Relaxed structures: BaMg2PtSi

One point defect at a time was put into BaMg2PtSi: Mg vacancy; Pt vacancy; Si interstitial. The perfect cell has 25 atoms. Its lattice was held, and the atoms relaxed.

BaMg2PtSi (I4mm), relaxed in PBEsol:
{"group": "I4mm", "cell": {"a": 4.531, "c": 11.141}, "sites": [["Ba", "2a", 0, 0, 0.9995], ["Mg", "4b", 0, 0.5, 0.2473], ["Pt", "2a", 0, 0, 0.3884], ["Si", "2a", 0, 0, 0.6039]]}

A neutral Mg vacancy in BaMg2PtSi (I4mm), 25-atom cell, relaxed in r2SCAN:
24
Lattice="-6.8587 -2.2862 5.6027 -2.2862 6.8587 5.6027 -6.8587 -2.2862 -5.6027" pbc="T T T"
Mg -9.145 -2.286 -2.83
Mg -6.9 -0.015 -2.832
Pt -6.83 -2.259 -1.213
Ba -4.434 0 -0.171
Ba -9.172 -0.082 0.083
Si -6.859 2.286 1.141
Si -11.524 -2.295 1.201
Si -11.41 2.285 1.211
Si -2.307 2.288 1.211
Mg -6.854 0.005 2.718
Mg -6.864 4.567 2.718
Mg -11.432 0.022 2.774
Mg -4.583 2.211 2.75
Mg -9.134 2.361 2.75
Pt -13.717 0 4.351
Pt -4.601 -0.027 4.389
Pt -9.149 0.199 4.395
Pt -4.569 4.374 4.395
Ba -6.997 -2.286 5.432
Ba -6.859 2.286 5.583
Ba -11.404 2.368 5.686
Si -9.052 4.581 6.804
Mg -9.144 2.264 8.377
Mg -6.818 4.588 8.373

A neutral Mg vacancy in BaMg2PtSi (I4mm), 25-atom cell, relaxed in PBEsol:
24
Lattice="-6.796 -2.2653 5.5704 -2.2653 6.796 5.5704 -6.796 -2.2653 -5.5704" pbc="T T T"
Mg -9.061 -2.265 -2.798
Mg -6.829 -0.011 -2.803
Pt -6.769 -2.241 -1.208
Ba -4.398 -0.001 -0.153
Ba -9.086 -0.061 0.065
Si -6.796 2.265 1.117
Si -11.398 -2.274 1.174
Si -11.311 2.263 1.185
Si -2.281 2.267 1.185
Mg -6.805 0 2.72
Mg -4.543 2.194 2.741
Mg -9.049 2.337 2.741
Mg -6.787 4.53 2.72
Mg -11.314 0.009 2.766
Pt -13.592 0 4.319
Pt -4.558 -0.025 4.362
Pt -9.062 0.171 4.369
Pt -4.53 4.359 4.369
Ba -6.928 -2.264 5.417
Ba -11.303 2.326 5.636
Ba -6.796 2.265 5.555
Si -8.99 4.539 6.745
Mg -9.074 2.256 8.336
Mg -6.763 4.542 8.337

A neutral Pt vacancy in BaMg2PtSi (I4mm), 25-atom cell, relaxed in r2SCAN:
{"group": "I4", "cell": {"a": 10.224, "c": 11.205}, "sites": [["Ba", "2a", 0, 0, 0.3965], ["Ba", "8c", 0.0922, 0.2922, 0.8993], ["Mg", "4b", 0, 0.5, 0.1478], ["Mg", "8c", 0.1004, 0.7962, 0.1536], ["Mg", "8c", 0.1067, 0.7878, 0.635], ["Pt", "8c", 0.1028, 0.3039, 0.2882], ["Si", "2a", 0, 0, 0.0305], ["Si", "8c", 0.0995, 0.3, 0.504]]}

A neutral Pt vacancy in BaMg2PtSi (I4mm), 25-atom cell, relaxed in PBEsol:
{"group": "I4", "cell": {"a": 10.131, "c": 11.141}, "sites": [["Ba", "2a", 0, 0, 0.3962], ["Ba", "8c", 0.0938, 0.2946, 0.9002], ["Mg", "4b", 0, 0.5, 0.1485], ["Mg", "8c", 0.1003, 0.797, 0.1525], ["Mg", "8c", 0.1052, 0.7907, 0.6375], ["Pt", "8c", 0.1027, 0.3031, 0.2885], ["Si", "2a", 0, 0, 0.0226], ["Si", "8c", 0.0996, 0.3001, 0.5031]]}

A neutral Si interstitial in BaMg2PtSi (I4mm), 25-atom cell, relaxed in r2SCAN:
26
Lattice="-6.8587 -2.2862 5.6027 -2.2862 6.8587 5.6027 -6.8587 -2.2862 -5.6027" pbc="T T T"
Mg -9.171 -2.34 -2.99
Mg -6.91 -0.001 -2.816
Ba -9.228 -0.504 -0.169
Ba -4.645 0.003 -0.026
Pt -9.371 2.294 0.018
Si -7.058 2.33 1.009
Si -11.487 -2.299 1.18
Si -2.431 2.324 1.24
Mg -7 0.075 2.605
Mg -11.477 -0.024 2.724
Mg -4.741 2.22 2.722
Mg -9.229 2.285 2.72
Mg -7.069 4.568 2.682
Mg -9.237 -2.209 2.769
Pt -13.697 0.007 4.243
Pt -4.657 -0.011 4.247
Pt -9.238 0.08 4.344
Pt -9.211 4.5 4.338
Si -4.67 4.577 4.28
Ba -6.934 -1.77 5.412
Ba -11.468 2.25 5.572
Ba -6.961 2.317 5.595
Si -4.695 4.53 6.692
Si -9.174 4.529 6.835
Mg -6.888 4.56 8.347
Mg -9.113 2.287 8.452

A neutral Si interstitial in BaMg2PtSi (I4mm), 25-atom cell, relaxed in PBEsol:
26
Lattice="-6.796 -2.2653 5.5704 -2.2653 6.796 5.5704 -6.796 -2.2653 -5.5704" pbc="T T T"
Mg -9.091 -2.318 -2.964
Mg -6.848 -0.006 -2.794
Ba -9.132 -0.504 -0.161
Ba -4.607 0.006 -0.02
Pt -9.286 2.277 0.012
Si -6.983 2.311 0.998
Si -11.377 -2.271 1.148
Si -2.416 2.304 1.209
Mg -6.931 0.071 2.6
Mg -11.367 -0.027 2.711
Mg -4.701 2.213 2.709
Mg -9.146 2.263 2.719
Mg -6.986 4.531 2.67
Mg -9.145 -2.196 2.757
Pt -13.574 0.004 4.221
Pt -4.613 -0.005 4.229
Pt -9.154 0.073 4.326
Pt -9.122 4.461 4.313
Si -4.64 4.535 4.255
Ba -6.869 -1.742 5.399
Ba -11.368 2.235 5.537
Ba -6.897 2.286 5.563
Si -4.667 4.483 6.648
Si -9.084 4.479 6.767
Mg -6.833 4.519 8.312
Mg -9.044 2.264 8.388
